Relaxed structures: InPbTe2

The outermost plane of Pb on both faces of a (110) film of InPbTe2 was replaced by Ge, Sr or Sn. The film has 16 atoms in its cell. They relaxed, at the in-plane lattice that an earlier step gave it.

A (110) film of InPbTe2, about 13 Å thick ({100} on the underlying cubic axes), relaxed in PBEsol (GPAW):
16
Lattice="6.3063 0 0 0 6.3016 0 0 0 22.4585" pbc="T T F"
Te 1.577 3.151 6.31
Te 4.73 0 6.48
Pb 1.577 0 6.611
In 4.73 3.151 6.742
Pb 1.577 3.151 9.448
In 4.73 0 9.529
Te 1.577 0 9.66
Te 4.73 3.151 9.717
Te 4.73 0 12.742
Te 1.577 3.151 12.798
In 4.73 3.151 12.929
Pb 1.577 0 13.011
In 4.73 0 15.716
Pb 1.577 3.151 15.848
Te 4.73 3.151 15.978
Te 1.577 0 16.148

A (110) film of InPbTe2, about 13 Å thick ({100} on the underlying cubic axes), with Ge for the outermost Pb, relaxed in PBEsol (GPAW):
16
Lattice="6.3063 0 0 0 6.3016 0 0 0 22.8382" pbc="T T F"
Te 1.577 3.151 6.606
Te 4.73 0 6.742
Ge 1.577 0 6.984
In 4.73 3.151 6.963
Te 1.577 0 9.726
In 4.73 0 9.736
Pb 1.577 3.151 9.67
Te 4.73 3.151 9.936
Te 4.73 0 12.902
Te 1.577 3.151 13.112
In 4.73 3.151 13.102
Pb 1.577 0 13.168
In 4.73 0 15.875
Ge 1.577 3.151 15.854
Te 4.73 3.151 16.096
Te 1.577 0 16.232

A (110) film of InPbTe2, about 13 Å thick ({100} on the underlying cubic axes), with Sr for the outermost Pb, relaxed in PBEsol (GPAW):
16
Lattice="6.3063 0 0 0 6.3016 0 0 0 22.8382" pbc="T T F"
Te 1.577 3.151 6.437
Te 4.73 0 6.552
Sr 1.577 0 6.656
In 4.73 3.151 6.924
In 4.73 0 9.634
Pb 1.577 3.151 9.629
Te 1.577 0 9.866
Te 4.73 3.151 9.874
Te 4.73 0 12.964
Te 1.577 3.151 12.972
Pb 1.577 0 13.209
In 4.73 3.151 13.204
In 4.73 0 15.914
Sr 1.577 3.151 16.182
Te 4.73 3.151 16.286
Te 1.577 0 16.401

A (110) film of InPbTe2, about 13 Å thick ({100} on the underlying cubic axes), with Sn for the outermost Pb, relaxed in PBEsol (GPAW):
16
Lattice="6.3063 0 0 0 6.3016 0 0 0 22.8382" pbc="T T F"
Te 1.577 3.151 6.537
Te 4.73 0 6.671
Sn 1.577 0 6.85
In 4.73 3.151 6.937
In 4.73 0 9.723
Pb 1.577 3.151 9.654
Te 1.577 0 9.807
Te 4.73 3.151 9.915
Te 4.73 0 12.924
Te 1.577 3.151 13.031
In 4.73 3.151 13.115
Pb 1.577 0 13.184
In 4.73 0 15.901
Sn 1.577 3.151 15.989
Te 4.73 3.151 16.167
Te 1.577 0 16.301
